Relaxed structures: PdNi2

Films of PdNi2 were cut with (0001), (10-10) or (10-11) faces. Each has the bulk's composition, and bare surfaces. Indices refer to the conventional cell of the ordered crystal (P-3m1). On the cubic axes of the simpler crystal in which Ni and Pd aren't told apart, (0001) is of the type {111}, (10-10) is of the type {211} and (10-11) is of the type {311}. The in-plane lattice was held at the bulk's, and all atoms relaxed.

PdNi2 (P-3m1), spin-polarized, relaxed in r2SCAN:
{"group": "P-3m1", "cell": {"a": 2.612, "c": 12.464}, "sites": [["Ni", "2c", 0, 0, 0.2674], ["Ni", "2d", "1/3", "2/3", 0.4217], ["Pd", "2d", "1/3", "2/3", 0.9032]]}

PdNi2 (P-3m1), spin-polarized, relaxed in PBEsol:
{"group": "P-3m1", "cell": {"a": 2.589, "c": 12.396}, "sites": [["Ni", "2c", 0, 0, 0.2678], ["Ni", "2d", "1/3", "2/3", 0.422], ["Pd", "2d", "1/3", "2/3", 0.9041]]}

The (0001) surface of PdNi2 (P-3m1), 12.4 Å film, spin-polarized, relaxed in r2SCAN:
6
Lattice="2.6122 0 0 -1.3061 2.2622 0 0 0 23.0192" pbc="T T F"
Pd 1.306 0.754 6.501
Ni 0 0 8.615
Ni 0 1.508 10.532
Ni 1.306 0.754 12.487
Ni 0 0 14.404
Pd 0 1.508 16.518

The (0001) surface of PdNi2 (P-3m1), 12.4 Å film, spin-polarized, relaxed in PBEsol:
6
Lattice="2.589 0 0 -1.2945 2.2421 0 0 0 23.0192" pbc="T T F"
Pd 1.294 0.747 6.509
Ni 0 0 8.636
Ni 0 1.495 10.54
Ni 1.294 0.747 12.479
Ni 0 0 14.383
Pd 0 1.495 16.51

The (10-10) surface of PdNi2 (P-3m1), 9.0 Å film, spin-polarized, relaxed in r2SCAN:
24
Lattice="2.6122 0 0 0 12.465 0 0 0 21.2215" pbc="T T F"
Pd 0 11.017 6.356
Ni 0 5.229 6.862
Ni 1.306 3.305 7.35
Ni 1.306 9.106 7.442
Pd 0 1.131 7.665
Ni 0 7.208 8.193
Pd 1.306 11.285 8.704
Ni 1.306 5.232 8.881
Ni 0 3.219 9.449
Ni 0 9.201 9.602
Pd 1.306 1.134 10.117
Ni 1.306 7.246 10.283
Ni 0 5.219 10.939
Pd 0 11.331 11.104
Ni 1.306 3.264 11.619
Ni 1.306 9.246 11.773
Ni 0 7.233 12.34
Pd 0 1.18 12.518
Ni 1.306 5.257 13.028
Pd 1.306 11.334 13.557
Ni 0 3.359 13.779
Ni 0 9.16 13.871
Ni 1.306 7.236 14.36
Pd 1.306 1.448 14.865

The (10-10) surface of PdNi2 (P-3m1), 9.0 Å film, spin-polarized, relaxed in PBEsol:
24
Lattice="2.589 0 0 0 12.3959 0 0 0 21.2215" pbc="T T F"
Pd 0 10.941 6.422
Ni 0 5.101 6.931
Ni 1.294 3.19 7.466
Ni 1.294 9.017 7.501
Pd 0 1.039 7.646
Ni 0 7.133 8.155
Pd 1.294 11.221 8.747
Ni 1.294 5.191 8.904
Ni 0 3.23 9.527
Ni 0 9.129 9.596
Pd 1.294 1.127 10.092
Ni 1.294 7.185 10.256
Ni 0 5.211 10.965
Pd 0 11.269 11.13
Ni 1.294 3.267 11.625
Ni 1.294 9.166 11.694
Ni 0 7.205 12.317
Pd 0 1.175 12.475
Ni 1.294 5.263 13.067
Pd 1.294 11.357 13.575
Ni 0 3.379 13.721
Ni 0 9.206 13.756
Ni 1.294 7.295 14.291
Pd 1.294 1.455 14.799

The (10-11) surface of PdNi2 (P-3m1), 8.8 Å film, spin-polarized, relaxed in r2SCAN:
24
Lattice="2.6122 0 0 -1.3061 12.6686 0 0 0 20.7779" pbc="T T F"
Pd 1.306 1.398 6.34
Ni 0 5.452 6.858
Ni 1.306 9.334 6.876
Pd 1.306 11.786 7.334
Ni 1.306 3.649 7.665
Ni 0 7.611 7.851
Pd 0 1.692 8.663
Ni 0 9.857 8.79
Ni 1.306 5.8 8.859
Pd 0 12.194 9.757
Ni 0 3.979 9.861
Ni 1.306 8.064 9.9
Ni 0 6.21 10.878
Ni 1.306 10.294 10.917
Pd 1.306 2.08 11.021
Ni 0 8.474 11.919
Ni 1.306 4.417 11.988
Pd 1.306 12.582 12.115
Ni 1.306 6.663 12.927
Ni 0 10.625 13.113
Pd 0 2.488 13.444
Ni 0 4.94 13.902
Ni 1.306 8.822 13.92
Pd 1.306 0.207 14.438

The (10-11) surface of PdNi2 (P-3m1), 8.8 Å film, spin-polarized, relaxed in PBEsol:
24
Lattice="2.589 0 0 -1.2945 12.5971 0 0 0 20.7779" pbc="T T F"
Pd 1.294 1.353 6.379
Ni 0 5.415 6.907
Ni 1.294 9.298 6.91
Pd 1.294 11.719 7.373
Ni 1.294 3.61 7.691
Ni 0 7.568 7.837
Pd 0 1.665 8.678
Ni 0 9.822 8.834
Ni 1.294 5.779 8.869
Pd 0 12.139 9.769
Ni 0 3.974 9.85
Ni 1.294 8.015 9.883
Ni 0 6.178 10.895
Ni 1.294 10.219 10.928
Pd 1.294 2.054 11.009
Ni 1.294 4.371 11.944
Ni 0 8.414 11.909
Pd 1.294 12.529 12.1
Ni 1.294 6.626 12.94
Ni 0 10.584 13.087
Pd 0 2.474 13.404
Ni 0 4.895 13.868
Ni 1.294 8.778 13.871
Pd 1.294 0.244 14.399
